Relaxed structures: K2TiSnO6

In K2TiSnO6, one Sn atom in 4 was replaced by As, In or Pb. All runs used one cell of 40 atoms, in which the atoms and the lattice relaxed.

K2TiSnO6 (P4mm), spin-polarized, relaxed in r2SCAN:
{"group": "P4mm", "cell": {"a": 3.734, "c": 11.322}, "sites": [["K", "1b", 0.5, 0.5, 0.013], ["K", "1b", 0.5, 0.5, 0.4896], ["O", "1a", 0, 0, 0.4059], ["O", "1a", 0, 0, 0.9202], ["O", "2c", 0, 0.5, 0.2034], ["O", "2c", 0, 0.5, 0.6803], ["Sn", "1a", 0, 0, 0.7504], ["Ti", "1a", 0, 0, 0.256]]}

K2TiSnO6 (P4mm), spin-polarized, relaxed in PBEsol (doubtful):
{"group": "P4mm", "cell": {"a": 3.713, "c": 11.356}, "sites": [["K", "1b", 0.5, 0.5, 0.0168], ["K", "1b", 0.5, 0.5, 0.4906], ["O", "1a", 0, 0, 0.4056], ["O", "1a", 0, 0, 0.9206], ["O", "2c", 0, 0.5, 0.2027], ["O", "2c", 0, 0.5, 0.6791], ["Sn", "1a", 0, 0, 0.7496], ["Ti", "1a", 0, 0, 0.2558]]}

K2TiSnO6 (P4mm), spin-polarized, relaxed in HSE06:
{"group": "P4mm", "cell": {"a": 3.715, "c": 11.674}, "sites": [["K", "1a", 0, 0, 0.0084], ["K", "1a", 0, 0, 0.4906], ["O", "1b", 0.5, 0.5, 0.4007], ["O", "1b", 0.5, 0.5, 0.9173], ["O", "2c", 0, 0.5, 0.2045], ["O", "2c", 0, 0.5, 0.6823], ["Sn", "1b", 0.5, 0.5, 0.7557], ["Ti", "1b", 0.5, 0.5, 0.2563]]}

As substituting for Sn in K2TiSnO6 (P4mm), 1 in 4, spin-polarized, relaxed in r2SCAN:
{"group": "I4mm", "cell": {"a": 7.385, "c": 22.566}, "sites": [["As", "2a", 0, 0, 0.1236], ["K", "8c", 0.2469, 0.2469, 0.2531], ["K", "8c", 0.2489, 0.2489, 0.9957], ["O", "2a", 0, 0, 0.05], ["O", "2a", 0, 0, 0.2974], ["O", "2a", 0, 0, 0.5448], ["O", "2a", 0, 0, 0.7955], ["O", "4b", 0, 0.5, 0.0383], ["O", "4b", 0, 0.5, 0.297], ["O", "8d", 0, 0.2281, 0.1514], ["O", "8d", 0, 0.249, 0.8995], ["O", "8d", 0, 0.2502, 0.4001], ["O", "8d", 0, 0.2581, 0.6621], ["Sn", "2a", 0, 0, 0.6307], ["Sn", "4b", 0, 0.5, 0.1232], ["Ti", "2a", 0, 0, 0.3728], ["Ti", "2a", 0, 0, 0.8709], ["Ti", "4b", 0, 0.5, 0.3724]]}

As substituting for Sn in K2TiSnO6 (P4mm), 1 in 4, spin-polarized, relaxed in PBEsol (doubtful):
{"group": "I4mm", "cell": {"a": 7.332, "c": 22.701}, "sites": [["As", "2a", 0, 0, 0.1232], ["K", "8c", 0.2474, 0.2474, 0.2538], ["K", "8c", 0.2486, 0.2486, 0.9936], ["O", "2a", 0, 0, 0.0497], ["O", "2a", 0, 0, 0.2974], ["O", "2a", 0, 0, 0.5446], ["O", "2a", 0, 0, 0.7958], ["O", "4b", 0, 0.5, 0.0378], ["O", "4b", 0, 0.5, 0.2972], ["O", "8d", 0, 0.2278, 0.1523], ["O", "8d", 0, 0.2491, 0.8996], ["O", "8d", 0, 0.2502, 0.4003], ["O", "8d", 0, 0.2584, 0.6629], ["Sn", "2a", 0, 0, 0.6303], ["Sn", "4b", 0, 0.5, 0.1225], ["Ti", "2a", 0, 0, 0.3727], ["Ti", "2a", 0, 0, 0.8711], ["Ti", "4b", 0, 0.5, 0.3725]]}

In substituting for Sn in K2TiSnO6 (P4mm), 1 in 4, spin-polarized, relaxed in r2SCAN:
{"group": "I4mm", "cell": {"a": 7.484, "c": 22.77}, "sites": [["In", "2a", 0, 0, 0.1242], ["K", "8c", 0.2461, 0.2461, 0.4923], ["K", "8c", 0.2494, 0.2494, 0.7556], ["O", "2a", 0, 0, 0.035], ["O", "2a", 0, 0, 0.2975], ["O", "2a", 0, 0, 0.5386], ["O", "2a", 0, 0, 0.7984], ["O", "4b", 0, 0.5, 0.0402], ["O", "4b", 0, 0.5, 0.2978], ["O", "8d", 0, 0.2483, 0.6588], ["O", "8d", 0, 0.2499, 0.3981], ["O", "8d", 0, 0.2504, 0.8987], ["O", "8d", 0, 0.2566, 0.1623], ["Sn", "2a", 0, 0, 0.6229], ["Sn", "4b", 0, 0.5, 0.1248], ["Ti", "2a", 0, 0, 0.3719], ["Ti", "2a", 0, 0, 0.8729], ["Ti", "4b", 0, 0.5, 0.3722]]}

In substituting for Sn in K2TiSnO6 (P4mm), 1 in 4, spin-polarized, relaxed in PBEsol:
{"group": "I4mm", "cell": {"a": 7.438, "c": 22.869}, "sites": [["In", "2a", 0, 0, 0.1229], ["K", "8c", 0.2479, 0.2479, 0.4904], ["K", "8c", 0.2497, 0.2497, 0.2556], ["O", "2a", 0, 0, 0.0342], ["O", "2a", 0, 0, 0.2979], ["O", "2a", 0, 0, 0.5393], ["O", "2a", 0, 0, 0.7983], ["O", "4b", 0, 0.5, 0.0398], ["O", "4b", 0, 0.5, 0.298], ["O", "8d", 0, 0.249, 0.6602], ["O", "8d", 0, 0.25, 0.3986], ["O", "8d", 0, 0.2502, 0.8987], ["O", "8d", 0, 0.2554, 0.1625], ["Sn", "2a", 0, 0, 0.6239], ["Sn", "4b", 0, 0.5, 0.1246], ["Ti", "2a", 0, 0, 0.3723], ["Ti", "2a", 0, 0, 0.8727], ["Ti", "4b", 0, 0.5, 0.3723]]}

In substituting for Sn in K2TiSnO6 (P4mm), 1 in 4, spin-polarized, relaxed in HSE06:
{"group": "I4mm", "cell": {"a": 7.45, "c": 23.455}, "sites": [["In", "2a", 0, 0, 0.1186], ["K", "8c", 0.2487, 0.2487, 0.495], ["K", "8c", 0.2492, 0.2492, 0.7557], ["O", "2a", 0, 0, 0.0349], ["O", "2a", 0, 0, 0.3003], ["O", "2a", 0, 0, 0.5412], ["O", "2a", 0, 0, 0.8006], ["O", "4b", 0, 0.5, 0.0419], ["O", "4b", 0, 0.5, 0.3002], ["O", "8d", 0, 0.2497, 0.6579], ["O", "8d", 0, 0.2501, 0.3976], ["O", "8d", 0, 0.2504, 0.8976], ["O", "8d", 0, 0.255, 0.1613], ["Sn", "2a", 0, 0, 0.6218], ["Sn", "4b", 0, 0.5, 0.1224], ["Ti", "2a", 0, 0, 0.3721], ["Ti", "2a", 0, 0, 0.8725], ["Ti", "4b", 0, 0.5, 0.372]]}

Pb substituting for Sn in K2TiSnO6 (P4mm), 1 in 4, spin-polarized, relaxed in r2SCAN:
{"group": "I4mm", "cell": {"a": 7.485, "c": 22.794}, "sites": [["K", "8c", 0.2492, 0.2492, 0.4924], ["K", "8c", 0.2499, 0.2499, 0.2559], ["O", "2a", 0, 0, 0.0318], ["O", "2a", 0, 0, 0.298], ["O", "2a", 0, 0, 0.54], ["O", "2a", 0, 0, 0.7979], ["O", "4b", 0, 0.5, 0.0409], ["O", "4b", 0, 0.5, 0.2977], ["O", "8d", 0, 0.249, 0.6595], ["O", "8d", 0, 0.2502, 0.8981], ["O", "8d", 0, 0.2502, 0.3982], ["O", "8d", 0, 0.2549, 0.1627], ["Pb", "2a", 0, 0, 0.1192], ["Sn", "2a", 0, 0, 0.6244], ["Sn", "4b", 0, 0.5, 0.1253], ["Ti", "2a", 0, 0, 0.3723], ["Ti", "2a", 0, 0, 0.8723], ["Ti", "4b", 0, 0.5, 0.3721]]}

Pb substituting for Sn in K2TiSnO6 (P4mm), 1 in 4, spin-polarized, relaxed in PBEsol:
{"group": "I4mm", "cell": {"a": 7.451, "c": 22.831}, "sites": [["K", "8c", 0.2488, 0.2488, 0.4904], ["K", "8c", 0.2497, 0.2497, 0.7559], ["O", "2a", 0, 0, 0.0326], ["O", "2a", 0, 0, 0.2979], ["O", "2a", 0, 0, 0.5392], ["O", "2a", 0, 0, 0.798], ["O", "4b", 0, 0.5, 0.0404], ["O", "4b", 0, 0.5, 0.2977], ["O", "8d", 0, 0.2487, 0.6601], ["O", "8d", 0, 0.2501, 0.3983], ["O", "8d", 0, 0.2502, 0.8983], ["O", "8d", 0, 0.2555, 0.1636], ["Pb", "2a", 0, 0, 0.1209], ["Sn", "2a", 0, 0, 0.624], ["Sn", "4b", 0, 0.5, 0.1251], ["Ti", "2a", 0, 0, 0.3723], ["Ti", "2a", 0, 0, 0.8725], ["Ti", "4b", 0, 0.5, 0.3722]]}

Pb substituting for Sn in K2TiSnO6 (P4mm), 1 in 4, spin-polarized, relaxed in HSE06:
{"group": "I4mm", "cell": {"a": 7.455, "c": 23.402}, "sites": [["K", "8c", 0.2469, 0.2469, 0.4944], ["K", "8c", 0.2498, 0.2498, 0.7554], ["O", "2a", 0, 0, 0.0349], ["O", "2a", 0, 0, 0.3], ["O", "2a", 0, 0, 0.5409], ["O", "2a", 0, 0, 0.8003], ["O", "4b", 0, 0.5, 0.0422], ["O", "4b", 0, 0.5, 0.3001], ["O", "8d", 0, 0.2486, 0.6584], ["O", "8d", 0, 0.25, 0.3976], ["O", "8d", 0, 0.2501, 0.8977], ["O", "8d", 0, 0.2556, 0.1614], ["Pb", "2a", 0, 0, 0.119], ["Sn", "2a", 0, 0, 0.6216], ["Sn", "4b", 0, 0.5, 0.1229], ["Ti", "2a", 0, 0, 0.372], ["Ti", "2a", 0, 0, 0.8723], ["Ti", "4b", 0, 0.5, 0.3721]]}
